Relaxed structures: Sb4SeTe5

One point defect at a time was put into Sb4SeTe5: Sb vacancy (site 2 of 4); Sb vacancy (site 3 of 4). The perfect cell has 30 atoms. Its lattice was held, and the atoms relaxed.

A neutral Sb vacancy (site 2 of 4) in Sb4SeTe5 (P1), 30-atom cell, relaxed in PBE (VASP):
29
Lattice="0.8737 4.2863 -7.376 -10.5848 -2.1432 0.0166 -0.8737 8.5727 7.376" pbc="T T T"
Sb -1.39 4.307 -5.143
Se -6.499 1.964 -4.474
Te 0.413 2.144 -3.665
Te 0.422 6.436 -3.738
Te -3.403 4.324 -2.893
Te -3.369 8.564 -2.854
Sb -8.066 2.029 -2.32
Sb -8.144 6.461 -2.321
Sb -1.917 2.137 -1.451
Sb -1.647 6.395 -1.483
Sb -1.824 10.759 -1.402
Te -6.683 -0.042 -0.821
Te -6.643 4.269 -0.847
Te -6.713 8.608 -0.722
Te -0.022 0.016 -0.005
Te -0.047 4.253 0.008
Te -0.056 8.58 -0.005
Te -3.821 6.42 0.745
Te -3.89 2.13 0.813
Te -3.871 10.732 0.786
Sb -8.699 4.242 1.604
Sb -8.726 8.641 1.602
Sb -2.255 4.284 2.223
Sb -2.309 8.545 2.172
Se -7.446 6.414 2.872
Se -7.347 2.379 2.992
Te -0.457 6.422 3.667
Te -4.339 8.549 4.476
Sb -9.078 6.489 5.173

A neutral Sb vacancy (site 3 of 4) in Sb4SeTe5 (P1), 30-atom cell, relaxed in PBE (VASP):
29
Lattice="0.8737 4.2863 -7.376 -10.5848 -2.1432 0.0166 -0.8737 8.5727 7.376" pbc="T T T"
Sb -7.872 4.307 -5.838
Sb -1.472 4.39 -5.156
Se -6.526 2.16 -4.443
Te -10.108 4.286 -3.669
Te -10.105 0 -3.61
Te -3.373 4.295 -2.9
Te -3.395 8.591 -2.88
Sb -8.14 2.133 -2.263
Sb -8.154 6.452 -2.222
Sb -1.949 6.377 -1.514
Te -6.623 0.012 -0.803
Te -6.674 8.576 -0.768
Te -6.634 4.277 -0.738
Te -10.538 2.095 0.019
Te -10.482 6.439 0.032
Te -10.482 10.721 0.041
Te -3.819 2.166 0.774
Te -3.833 6.414 0.782
Te -3.865 10.746 0.837
Sb -8.817 4.241 1.506
Sb -8.932 8.608 1.539
Sb -2.244 4.209 2.123
Sb -2.272 8.583 2.293
Se -7.386 2.163 2.914
Se -7.412 6.319 2.888
Te -10.979 4.289 3.741
Te -4.267 8.544 4.437
Sb -9.052 6.414 5.07
Sb -2.821 6.5 5.878
